Relaxed structures: HfGe2

Films of HfGe2 with (001) faces were cut to different thicknesses. Each has the bulk's composition, and bare surfaces. The in-plane lattice was held at the bulk's, and all atoms relaxed.

HfGe2 (Cmcm), relaxed in LDA (GPAW):
{"group": "Cmcm", "cell": {"a": 3.745, "b": 14.648, "c": 3.715}, "sites": [["Ge", "4c", 0, 0.2502, 0.25], ["Ge", "4c", 0, 0.439, 0.75], ["Hf", "4c", 0, 0.1049, 0.75]]}

The (001) surface of HfGe2 (Cmcm), 3.7 Å film, relaxed in LDA (GPAW):
6
Lattice="7.5593 -0.0001 0 -0.9278 3.6287 0 0 0 14.8576" pbc="T T F"
Ge 0.046 1.945 6.281
Ge 3.725 0.953 6.633
Hf 5.232 3.271 6.783
Hf 1.4 0.358 8.074
Ge 2.906 2.676 8.224
Ge 6.586 1.684 8.576

The (001) surface of HfGe2 (Cmcm), 5.6 Å film, relaxed in LDA (GPAW):
9
Lattice="7.5593 -0.0001 0 -0.9278 3.6287 0 0 0 16.7152" pbc="T T F"
Ge 0.172 1.977 6.408
Ge 3.651 0.934 6.506
Hf 5.258 3.277 6.559
Hf 1.481 0.379 8.358
Ge 6.219 1.59 8.358
Ge 3.128 2.733 8.358
Ge 3.651 0.934 10.209
Hf 5.258 3.277 10.157
Ge 0.172 1.977 10.307

The (001) surface of HfGe2 (Cmcm), 7.4 Å film, relaxed in LDA (GPAW):
12
Lattice="7.5593 -0.0001 0 -0.9278 3.6287 0 0 0 18.5729" pbc="T T F"
Ge 0.053 1.947 6.399
Ge 3.597 0.92 6.482
Hf 5.221 3.268 6.643
Hf 1.461 0.374 8.226
Ge 3.093 2.724 8.267
Ge 6.177 1.579 8.46
Ge 0.455 2.049 10.113
Ge 3.539 0.905 10.306
Hf 5.171 3.255 10.347
Hf 1.411 0.361 11.93
Ge 3.034 2.709 12.091
Ge 6.578 1.682 12.173

The (001) surface of HfGe2 (Cmcm), 9.3 Å film, relaxed in LDA (GPAW):
15
Lattice="7.5593 -0.0001 0 -0.9278 3.6287 0 0 0 20.4305" pbc="T T F"
Ge 0.12 1.964 6.373
Ge 3.624 0.927 6.47
Hf 5.231 3.27 6.64
Hf 1.485 0.38 8.271
Ge 3.097 2.725 8.277
Ge 6.287 1.607 8.418
Ge 3.557 0.91 10.215
Ge 0.486 2.057 10.215
Hf 5.155 3.251 10.215
Ge 6.287 1.607 12.013
Hf 1.485 0.38 12.16
Ge 3.097 2.725 12.153
Hf 5.231 3.27 13.79
Ge 3.624 0.927 13.961
Ge 0.12 1.964 14.058
